Relaxed structures: CuAlBr4

In CuAlBr4, one Al atom in 4 was replaced by Zn, Ge or Sn. All runs used one cell of 24 atoms, in which the atoms and the lattice relaxed.

CuAlBr4 (P-42c), relaxed in r2SCAN (VASP):
{"group": "P-42c", "cell": {"a": 5.768, "c": 10.547}, "sites": [["Al", "2d", 0, 0.5, 0.25], ["Br", "8n", 0.238, 0.2683, 0.374], ["Cu", "2e", 0, 0, 0]]}

CuAlBr4 (P-42c), relaxed in PBEsol (VASP):
{"group": "P-42c", "cell": {"a": 5.711, "c": 10.423}, "sites": [["Al", "2d", 0, 0.5, 0.25], ["Br", "8n", 0.2417, 0.2656, 0.3755], ["Cu", "2e", 0, 0, 0]]}

Zn substituting for Al in CuAlBr4 (P-42c), 1 in 4, spin-polarized, relaxed in r2SCAN (VASP):
{"group": "F222", "cell": {"a": 11.657, "b": 11.853, "c": 20.49}, "sites": [["Al", "4a", 0, 0, 0], ["Al", "4b", 0, 0, 0.5], ["Al", "4d", 0.25, 0.25, 0.75], ["Br", "16k", 0.115, 0.1151, 0.4359], ["Br", "16k", 0.117, 0.1181, 0.939], ["Br", "16k", 0.126, 0.1316, 0.185], ["Br", "16k", 0.132, 0.1373, 0.6862], ["Cu", "16k", 0.2451, 0.0012, 0.13], ["Zn", "4c", 0.25, 0.25, 0.25]]}

Zn substituting for Al in CuAlBr4 (P-42c), 1 in 4, spin-polarized, relaxed in PBEsol (VASP):
{"group": "F222", "cell": {"a": 11.526, "b": 11.727, "c": 20.213}, "sites": [["Al", "4a", 0, 0, 0], ["Al", "4b", 0, 0, 0.5], ["Al", "4d", 0.25, 0.25, 0.75], ["Br", "16k", 0.1164, 0.1171, 0.435], ["Br", "16k", 0.1186, 0.1203, 0.9384], ["Br", "16k", 0.1248, 0.1307, 0.1846], ["Br", "16k", 0.1297, 0.136, 0.6855], ["Cu", "16k", 0.2459, 0.0006, 0.1293], ["Zn", "4c", 0.25, 0.25, 0.25]]}

Ge substituting for Al in CuAlBr4 (P-42c), 1 in 4, relaxed in r2SCAN (VASP):
{"group": "F222", "cell": {"a": 11.379, "b": 11.608, "c": 21.47}, "sites": [["Al", "4a", 0, 0, 0], ["Al", "4b", 0, 0, 0.5], ["Al", "4d", 0.25, 0.25, 0.75], ["Br", "16k", 0.1169, 0.1161, 0.4375], ["Br", "16k", 0.1177, 0.1223, 0.9415], ["Br", "16k", 0.1217, 0.1193, 0.1847], ["Br", "16k", 0.1308, 0.1361, 0.6875], ["Cu", "16k", 0.2446, 0.0036, 0.8753], ["Ge", "4c", 0.25, 0.25, 0.25]]}

Ge substituting for Al in CuAlBr4 (P-42c), 1 in 4, relaxed in PBEsol (VASP):
{"group": "F222", "cell": {"a": 11.243, "b": 11.48, "c": 21.204}, "sites": [["Al", "4a", 0, 0, 0], ["Al", "4b", 0, 0, 0.5], ["Al", "4d", 0.25, 0.25, 0.75], ["Br", "16k", 0.1185, 0.118, 0.4367], ["Br", "16k", 0.1189, 0.1245, 0.9407], ["Br", "16k", 0.1197, 0.118, 0.1848], ["Br", "16k", 0.1284, 0.1349, 0.6867], ["Cu", "16k", 0.2455, 0.004, 0.8751], ["Ge", "4c", 0.25, 0.25, 0.25]]}

Sn substituting for Al in CuAlBr4 (P-42c), 1 in 4, spin-polarized, relaxed in r2SCAN (VASP):
24
Lattice="-6.0256 5.8178 0 -5.8608 -5.6461 0 5.9432 -0.0858 10.6464" pbc="T T T"
Br -4.758 -4.003 1.31
Br -7.063 -1.557 1.31
Br -1.66 -1.316 1.352
Br -4.3 1.402 1.352
Sn -8.923 0.129 2.377
Al -2.98 0.043 2.694
Br -4.302 -1.303 4.051
Br -1.658 1.389 4.051
Br -7.438 1.489 4.104
Br -4.548 4.415 4.104
Cu -0.036 0.005 5.307
Cu -5.924 0.081 5.307
Br -1.39 -1.509 6.689
Br -4.57 1.595 6.689
Br 1.326 1.573 6.699
Br -1.426 4.159 6.699
Al 0.033 -2.866 7.925
Al -0.05 2.866 8.042
Br -1.426 -4.211 9.13
Br 1.492 -1.521 9.13
Br -4.622 -1.389 9.396
Br -1.339 1.475 9.396
Cu -0.057 -5.599 10.619
Cu 0.122 -0.133 10.619

Sn substituting for Al in CuAlBr4 (P-42c), 1 in 4, spin-polarized, relaxed in PBEsol (VASP):
24
Lattice="-5.9191 5.7169 0 -5.7973 -5.5897 0 5.8582 -0.0636 10.5426" pbc="T T T"
Br -4.723 -3.942 1.291
Br -6.949 -1.584 1.291
Br -1.62 -1.336 1.317
Br -4.254 1.4 1.317
Sn -8.796 0.095 2.36
Al -2.937 0.032 2.663
Br -4.258 -1.325 4.019
Br -1.617 1.389 4.019
Br -7.311 1.47 4.068
Br -4.483 4.311 4.068
Cu -0.045 0.004 5.273
Cu -5.829 0.059 5.273
Br -1.412 -1.478 6.614
Br -4.463 1.542 6.614
Br 1.34 1.53 6.61
Br -1.417 4.124 6.61
Al 0.022 -2.827 7.857
Al -0.039 2.827 7.957
Br -1.445 -4.177 9.056
Br 1.489 -1.477 9.056
Br -4.534 -1.374 9.311
Br -1.34 1.438 9.311
Cu 0.122 -0.108 10.523
Cu 5.72 0.045 10.523
